Relaxed structures: Al4AsP3

In Al4AsP3, every As atom was replaced by N or Sb. Each began in the structure of Al4AsP3, and the atoms and the lattice relaxed within its symmetry.

Al4AsP3 (P-43m), relaxed in LDA (Quantum ESPRESSO):
{"group": "P-43m", "cell": {"a": 5.474}, "sites": [["Al", "4e", 0.2541, 0.2541, 0.2541], ["As", "1a", 0, 0, 0], ["P", "3c", 0, 0.5, 0.5]]}

Al4AsP3 (P-43m), relaxed in r2SCAN (VASP):
{"group": "P-43m", "cell": {"a": 5.522}, "sites": [["Al", "4e", 0.2541, 0.2541, 0.2541], ["As", "1a", 0, 0, 0], ["P", "3c", 0, 0.5, 0.5]]}

Al4P3N (P-43m), relaxed in LDA (Quantum ESPRESSO):
{"group": "P-43m", "cell": {"a": 5.135}, "sites": [["Al", "4e", 0.2217, 0.2217, 0.2217], ["N", "1a", 0, 0, 0], ["P", "3c", 0, 0.5, 0.5]]}

Al4P3N (P-43m), relaxed in PBE (CP2K):
{"group": "P-43m", "cell": {"a": 5.218}, "sites": [["Al", "4e", 0.2231, 0.2231, 0.2231], ["N", "1a", 0, 0, 0], ["P", "3c", 0, 0.5, 0.5]]}

Al4SbP3 (P-43m), held on the lattice of Al4AsP3, relaxed in PBEsol (VASP):
{"group": "P-43m", "cell": {"a": 5.522}, "sites": [["Al", "4e", 0.2642, 0.2642, 0.2642], ["P", "3c", 0, 0.5, 0.5], ["Sb", "1a", 0, 0, 0]]}
